Crystal record: Cd4Zn4SeTe7 (Pm)

The starting structure is that of CdTe (P6_3mc), with 1/2 of the Cd replaced by Zn and 1/8 of the Te replaced by Se in one ordered arrangement.

How was it computed?
VASP relaxed the cell in PBE, with PBE PAW potentials (Zn, Se, Cd, Te), a 450 eV cutoff, Gaussian smearing of 0.02 eV. A copy was also relaxed with the machine-learned potential PET-OMat-S+D3(BJ).

Computing times, on virtual CPUs of a shared server
Method | k-points | One run
PBE (VASP) | 3×6×3 | not given
rSCAN (GPAW) | 3×6×3 | 47 min on 8 CPUs
PET-OMat-S+D3(BJ) | n/a | under 1 s on 1 CPU
One run is the wall time to compute the 16-atom cell from scratch, at fixed geometry with those k-points, plus any analysis of its bands, orbitals and charges, which differs between methods.

What does the calculation predict?
Property | PBE | PET-OMat-S+D3(BJ)
Formation energy (eV/atom) | −0.467 | −0.385
Bulk modulus (GPa) | n/a | 45

What is known of its stability?
At 0 K, PET-OMat-S+D3(BJ) finds no imaginary vibration in a supercell of 64 atoms.

Where are the atoms?
The crystal is monoclinic (Pm). Its primitive cell in extended XYZ format, in Å:
16
Lattice="10.713 0 -0.0311 0 4.471 0 -0.61 0 10.6781" pbc="T T T"
Zn 0.407 2.236 9.846
Zn 4.406 0 0.974
Zn 6.026 2.236 4.461
Zn 1.654 2.236 3.513
Se 7.765 2.236 6.275
Cd 3.093 0 7.111
Cd 6.654 2.236 8.739
Cd 9.322 0 6.182
Cd 8.846 0 1.773
Te 2.878 2.236 1.117
Te 6.246 0 2.953
Te 4.982 0 9.236
Te 9.255 2.236 0.098
Te 0.542 0 8.349
Te 0.168 0 3.801
Te 3.53 2.236 5.425